Relaxed structures: KNbO3

In KNbO3, a fraction x of the K atoms was replaced by Rb. Every composition used one cell of 15 atoms with 3 of these sites, and the atoms and the lattice relaxed.

RbK2Nb3O9 (P3m1), relaxed in PBEsol:
{"group": "P3m1", "cell": {"a": 5.685, "c": 6.982}, "sites": [["K", "1b", "1/3", "2/3", 0.6664], ["K", "1c", "2/3", "1/3", 0.3331], ["Nb", "1a", 0, 0, 0.5108], ["Nb", "1b", "1/3", "2/3", 0.1787], ["Nb", "1c", "2/3", "1/3", 0.8437], ["O", "3d", 0.1685, 0.337, 0.3186], ["O", "3d", 0.3323, 0.1661, 0.6484], ["O", "3d", 0.5011, 0.0023, 0.9831], ["Rb", "1a", 0, 0, 0.9968]]}

RbNbO3 (R3m), relaxed in HSE06:
{"group": "R3m", "cell": {"a": 5.774, "c": 7.12}, "sites": [["Nb", "3a", 0, 0, 0.481], ["O", "9b", 0.0095, 0.5048, 0.0196], ["Rb", "3a", 0, 0, 0.0003]]}
